Relaxed structures: Sc4Al3N7

One point defect at a time was put into Sc4Al3N7: N vacancy (site 5 of 7); Al vacancy (site 3 of 3); Sc vacancy (site 2 of 4). The perfect cell has 42 atoms. Its lattice was held, and the atoms relaxed.

Sc4Al3N7 (Cm), relaxed in r2SCAN+rVV10:
{"group": "Cm", "cell": {"a": 10.108, "b": 3.051, "c": 9.185, "beta": 95.91}, "sites": [["Al", "2a", 0.147, 0, 0.5753], ["Al", "2a", 0.2137, 0.5, 0.8517], ["Al", "2a", 0.356, 0.5, 0.4312], ["N", "2a", 0.0825, 0, 0.7796], ["N", "2a", 0.1425, 0.5, 0.0655], ["N", "2a", 0.223, 0, 0.3734], ["N", "2a", 0.2763, 0.5, 0.637], ["N", "2a", 0.3478, 0, 0.921], ["N", "2a", 0.4279, 0.5, 0.2224], ["N", "2a", 0.4985, 0, 0.5008], ["Sc", "2a", 0.0735, 0.5, 0.2954], ["Sc", "2a", 0.2853, 0, 0.1441], ["Sc", "2a", 0.4271, 0, 0.7075], ["Sc", "2a", 0.499, 0.5, 0.9951]]}

A neutral N vacancy (site 5 of 7) in Sc4Al3N7 (Cm), 42-atom cell, relaxed in r2SCAN:
41
Lattice="5.0639 -4.5843 -0.0072 5.0639 4.5843 -0.0072 -0.9337 0 9.1546" pbc="T T T"
N 6.446 -3.037 0.58
N 6.446 3.037 0.58
Sc 7.84 -1.558 1.329
Sc 2.76 0 1.31
Sc 7.84 1.558 1.329
N 4.135 -1.529 2.018
N 9.173 0 2.027
N 4.135 1.529 2.018
Sc 5.536 -3.055 2.678
Sc 5.536 3.055 2.678
Sc 5.495 0 2.766
N 6.981 -1.522 3.412
N 1.918 0 3.424
N 6.981 1.522 3.412
Al 8.267 0 3.914
Al 3.187 -1.529 3.957
Al 3.187 1.529 3.957
N 4.59 -3.046 4.581
N 4.574 0 4.592
N 4.59 3.046 4.581
Al 6.017 -1.552 5.254
Al 0.957 0 5.26
Al 6.017 1.552 5.254
N 2.204 -1.531 5.825
N 7.262 0 5.826
N 2.204 1.531 5.825
Sc 3.679 -3.059 6.464
Sc 3.655 0 6.488
Sc 3.679 3.059 6.464
N 5.173 -1.526 7.138
N 0.115 0 7.136
N 5.173 1.526 7.138
Al 6.474 0 7.682
Al 1.359 -1.528 7.806
Al 1.359 1.528 7.806
N 2.649 -3.055 8.431
N 2.668 0 8.427
N 2.649 3.055 8.431
Sc 4.098 -1.56 9.081
Sc 9.184 0 9.111
Sc 4.098 1.56 9.081

A neutral N vacancy (site 5 of 7) in Sc4Al3N7 (Cm), 42-atom cell, relaxed in PBEsol:
41
Lattice="5.0403 -4.5683 -0.0114 5.0403 4.5683 -0.0114 -0.9369 0 9.1219" pbc="T T T"
N 6.418 -3.027 0.579
N 6.418 3.027 0.579
Sc 7.806 -1.552 1.319
Sc 2.75 0 1.304
Sc 7.806 1.552 1.319
N 4.122 -1.524 2
N 9.137 0 2.004
N 4.122 1.524 2
Sc 5.518 -3.045 2.655
Sc 5.476 0 2.747
Sc 5.518 3.045 2.655
N 6.944 -1.515 3.381
N 1.907 0 3.399
N 6.944 1.515 3.381
Al 3.179 -1.526 3.936
Al 8.237 0 3.891
Al 3.179 1.526 3.936
N 4.565 -3.037 4.558
N 4.554 0 4.57
N 4.565 3.037 4.558
Al 5.973 -1.544 5.228
Al 0.935 0 5.233
Al 5.973 1.544 5.228
N 2.189 -1.526 5.804
N 7.224 0 5.802
N 2.189 1.526 5.804
Sc 3.648 -3.049 6.441
Sc 3.648 3.049 6.441
Sc 3.624 0 6.464
N 5.13 -1.521 7.114
N 0.097 0 7.114
N 5.13 1.521 7.114
Al 6.429 0 7.671
Al 1.342 -1.521 7.783
Al 1.342 1.521 7.783
N 2.638 -3.042 8.406
N 2.654 0 8.399
N 2.638 3.042 8.406
Sc 4.069 -1.555 9.045
Sc 4.069 1.555 9.045
Sc 9.131 0 9.072

A neutral N vacancy (site 5 of 7) in Sc4Al3N7 (Cm), 42-atom cell, relaxed in r2SCAN+rVV10:
41
Lattice="5.054 -4.5763 -0.0075 5.054 4.5763 -0.0075 -0.9324 0 9.1378" pbc="T T T"
N 6.434 -3.032 0.579
N 6.434 3.032 0.579
Sc 7.824 -1.553 1.326
Sc 2.754 0 1.309
Sc 7.824 1.553 1.326
N 4.128 -1.526 2.014
N 9.157 0 2.022
N 4.128 1.526 2.014
Sc 5.528 -3.05 2.67
Sc 5.528 3.05 2.67
Sc 5.488 0 2.757
N 6.968 -1.519 3.404
N 1.916 0 3.417
N 6.968 1.519 3.404
Al 3.184 -1.527 3.949
Al 8.254 0 3.907
Al 3.184 1.527 3.949
N 4.582 -3.041 4.572
N 4.567 0 4.583
N 4.582 3.041 4.572
Al 6.002 -1.548 5.243
Al 0.952 0 5.248
Al 6.002 1.548 5.243
N 2.198 -1.528 5.815
N 7.248 0 5.815
N 2.198 1.528 5.815
Sc 3.67 -3.053 6.454
Sc 3.646 0 6.476
Sc 3.67 3.053 6.454
N 5.16 -1.523 7.126
N 0.113 0 7.123
N 5.16 1.523 7.126
Al 6.459 0 7.67
Al 1.355 -1.525 7.793
Al 1.355 1.525 7.793
N 2.643 -3.05 8.416
N 2.661 0 8.412
N 2.643 3.05 8.416
Sc 4.089 -1.556 9.066
Sc 9.164 0 9.094
Sc 4.089 1.556 9.066

A neutral Al vacancy (site 3 of 3) in Sc4Al3N7 (Cm), 42-atom cell, spin-polarized, relaxed in r2SCAN:
41
Lattice="5.0639 -4.5843 -0.0072 5.0639 4.5843 -0.0072 -0.9337 0 9.1546" pbc="T T T"
N 6.456 -3.056 0.57
N 6.446 0 0.618
N 6.456 3.056 0.57
Sc 7.811 -1.521 1.333
Sc 2.745 0 1.328
Sc 7.811 1.521 1.333
N 9.249 0 1.836
N 4.119 -1.527 2.036
N 4.119 1.527 2.036
Sc 5.457 -3.101 2.701
Sc 5.575 0 2.731
Sc 5.457 3.101 2.701
N 6.916 -1.632 3.397
N 1.893 0 3.42
N 6.916 1.632 3.397
Al 3.222 -1.539 3.95
Al 3.222 1.539 3.95
N 4.72 -2.866 4.627
N 4.566 0 4.573
N 4.72 2.866 4.627
Al 6.036 -1.502 5.255
Al 0.96 0 5.251
Al 6.036 1.502 5.255
N 2.222 -1.526 5.847
N 2.222 1.526 5.847
N 7.168 0 5.957
Sc 3.647 -3.086 6.385
Sc 3.647 3.086 6.385
Sc 3.681 0 6.482
N 0.111 0 7.095
N 5.153 -1.534 7.176
N 5.153 1.534 7.176
Al 1.371 -1.546 7.783
Al 6.419 0 7.812
Al 1.371 1.546 7.783
N 2.657 -3.046 8.425
N 2.658 0 8.431
N 2.657 3.046 8.425
Sc 9.196 0 9.034
Sc 4.114 -1.537 9.097
Sc 4.114 1.537 9.097

A neutral Al vacancy (site 3 of 3) in Sc4Al3N7 (Cm), 42-atom cell, spin-polarized, relaxed in PBEsol (doubtful):
41
Lattice="5.0403 -4.5683 -0.0114 5.0403 4.5683 -0.0114 -0.9369 0 9.1219" pbc="T T T"
N 6.433 -3.044 0.561
N 6.421 0 0.61
N 6.433 3.044 0.561
Sc 7.777 -1.514 1.344
Sc 2.74 0 1.328
Sc 7.777 1.514 1.344
N 9.218 0 1.807
N 4.104 -1.522 2.015
N 4.104 1.522 2.015
Sc 5.447 -3.084 2.685
Sc 5.576 0 2.719
Sc 5.447 3.084 2.685
N 6.873 -1.624 3.347
N 6.873 1.624 3.347
N 1.884 0 3.394
Al 3.2 -1.555 3.926
Al 3.2 1.555 3.926
N 4.683 -2.873 4.609
N 4.554 0 4.556
N 4.683 2.873 4.609
Al 5.999 -1.492 5.219
Al 0.924 0 5.218
Al 5.999 1.492 5.219
N 2.205 -1.523 5.82
N 2.205 1.523 5.82
N 7.136 0 5.942
Sc 3.615 -3.076 6.367
Sc 3.615 3.076 6.367
Sc 3.651 0 6.454
N 5.11 -1.529 7.148
N 0.095 0 7.076
N 5.11 1.529 7.148
Al 1.352 -1.539 7.764
Al 6.381 0 7.792
Al 1.352 1.539 7.764
N 2.642 -3.035 8.399
N 2.646 0 8.403
N 2.642 3.035 8.399
Sc 9.144 0 9.003
Sc 4.084 -1.532 9.066
Sc 4.084 1.532 9.066

A neutral Al vacancy (site 3 of 3) in Sc4Al3N7 (Cm), 42-atom cell, spin-polarized, relaxed in r2SCAN+rVV10:
41
Lattice="5.054 -4.5763 -0.0075 5.054 4.5763 -0.0075 -0.9324 0 9.1378" pbc="T T T"
N 6.443 -3.05 0.57
N 6.434 0 0.616
N 6.443 3.05 0.57
Sc 7.796 -1.518 1.333
Sc 2.741 0 1.327
Sc 7.796 1.518 1.333
N 9.231 0 1.834
N 4.113 -1.524 2.031
N 4.113 1.524 2.031
Sc 5.45 -3.095 2.693
Sc 5.569 0 2.724
Sc 5.45 3.095 2.693
N 6.905 -1.626 3.388
N 1.892 0 3.411
N 6.905 1.626 3.388
Al 3.217 -1.539 3.943
Al 3.217 1.539 3.943
N 4.71 -2.867 4.618
N 4.56 0 4.565
N 4.71 2.867 4.618
Al 6.023 -1.498 5.244
Al 0.95 0 5.236
Al 6.023 1.498 5.244
N 2.216 -1.524 5.835
N 2.216 1.524 5.835
N 7.155 0 5.945
Sc 3.637 -3.081 6.375
Sc 3.637 3.081 6.375
Sc 3.67 0 6.47
N 0.108 0 7.085
N 5.141 -1.531 7.162
N 5.141 1.531 7.162
Al 1.366 -1.542 7.77
Al 6.404 0 7.801
Al 1.366 1.542 7.77
N 2.65 -3.041 8.41
N 2.651 0 8.416
N 2.65 3.041 8.41
Sc 9.176 0 9.017
Sc 4.104 -1.535 9.081
Sc 4.104 1.535 9.081

A neutral Sc vacancy (site 2 of 4) in Sc4Al3N7 (Cm), 42-atom cell, spin-polarized, relaxed in r2SCAN:
41
Lattice="5.0639 -4.5843 -0.0072 5.0639 4.5843 -0.0072 -0.9337 0 9.1546" pbc="T T T"
N 6.421 -3.054 0.639
N 6.44 0 0.606
N 6.421 3.054 0.639
Sc 7.822 -1.544 1.298
Sc 2.745 0 1.334
Sc 7.822 1.544 1.298
N 4.111 -1.515 2.042
N 9.173 0 2.03
N 4.111 1.515 2.042
Sc 5.528 0 2.648
Sc 5.512 -3.043 2.706
Sc 5.512 3.043 2.706
N 6.939 -1.511 3.4
N 6.939 1.511 3.4
N 1.896 0 3.463
Al 3.177 -1.497 4.045
Al 8.237 0 3.96
Al 3.177 1.497 4.045
N 4.517 -3.011 4.562
N 4.584 0 4.606
N 4.517 3.011 4.562
Al 5.959 -1.473 5.28
Al 1.085 0 5.333
Al 5.959 1.473 5.28
N 2.153 -1.579 5.801
N 7.276 0 5.816
N 2.153 1.579 5.801
Sc 3.689 -2.978 6.46
Sc 3.689 2.978 6.46
N 5.272 -1.579 7.146
N 0.134 0 7.117
N 5.272 1.579 7.146
Al 1.462 -1.469 7.714
Al 6.423 0 7.695
Al 1.462 1.469 7.714
N 2.693 -3.044 8.42
N 2.693 3.044 8.42
N 2.618 0 8.48
Sc 4.139 -1.491 9.002
Sc 4.139 1.491 9.002
Sc -0.919 0 9.093

A neutral Sc vacancy (site 2 of 4) in Sc4Al3N7 (Cm), 42-atom cell, spin-polarized, relaxed in PBEsol (doubtful):
41
Lattice="5.0403 -4.5683 -0.0114 5.0403 4.5683 -0.0114 -0.9369 0 9.1219" pbc="T T T"
N 6.402 -3.044 0.628
N 6.431 0 0.574
N 6.402 3.044 0.628
Sc 7.791 -1.536 1.292
Sc 2.74 0 1.323
Sc 7.791 1.536 1.292
N 4.111 -1.513 2.004
N 9.144 0 2.007
N 4.111 1.513 2.004
Sc 5.507 0 2.641
Sc 5.502 -3.032 2.68
Sc 5.502 3.032 2.68
N 6.918 -1.512 3.369
N 1.885 0 3.43
N 6.918 1.512 3.369
Al 8.208 0 3.933
Al 3.181 -1.462 4.038
Al 3.181 1.462 4.038
N 4.512 -3.015 4.548
N 4.566 0 4.549
N 4.512 3.015 4.548
Al 5.887 -1.449 5.247
Al 5.887 1.449 5.247
Al 1.021 0 5.303
N 2.129 -1.57 5.787
N 7.234 0 5.789
N 2.129 1.57 5.787
Sc 3.644 -2.969 6.44
Sc 3.644 2.969 6.44
N 5.223 -1.58 7.121
N 0.1 0 7.105
N 5.223 1.58 7.121
Al 1.434 -1.465 7.708
Al 6.375 0 7.692
Al 1.434 1.465 7.708
N 2.677 -3.035 8.394
N 2.677 3.035 8.394
N 2.608 0 8.453
Sc 4.109 -1.487 8.977
Sc 4.109 1.487 8.977
Sc -0.927 0 9.064

A neutral Sc vacancy (site 2 of 4) in Sc4Al3N7 (Cm), 42-atom cell, spin-polarized, relaxed in r2SCAN+rVV10:
41
Lattice="5.054 -4.5763 -0.0075 5.054 4.5763 -0.0075 -0.9324 0 9.1378" pbc="T T T"
N 6.412 -3.049 0.633
N 6.431 0 0.6
N 6.412 3.049 0.633
Sc 7.808 -1.541 1.297
Sc 2.742 0 1.331
Sc 7.808 1.541 1.297
N 4.107 -1.513 2.034
N 9.159 0 2.025
N 4.107 1.513 2.034
Sc 5.52 0 2.644
Sc 5.506 -3.037 2.697
Sc 5.506 3.037 2.697
N 6.929 -1.51 3.393
N 6.929 1.51 3.393
N 1.893 0 3.45
Al 3.174 -1.49 4.039
Al 8.226 0 3.952
Al 3.174 1.49 4.039
N 4.517 -3.011 4.557
N 4.573 0 4.596
N 4.517 3.011 4.557
Al 5.939 -1.467 5.268
Al 1.064 0 5.317
Al 5.939 1.467 5.268
N 2.149 -1.571 5.793
N 7.261 0 5.805
N 2.149 1.571 5.793
Sc 3.677 -2.974 6.45
Sc 3.677 2.974 6.45
N 5.258 -1.576 7.131
N 0.127 0 7.107
N 5.258 1.576 7.131
Al 1.455 -1.466 7.705
Al 6.408 0 7.688
Al 1.455 1.466 7.705
N 2.685 -3.039 8.406
N 2.685 3.039 8.406
N 2.615 0 8.461
Sc 4.129 -1.489 8.988
Sc 4.129 1.489 8.988
Sc -0.92 0 9.076
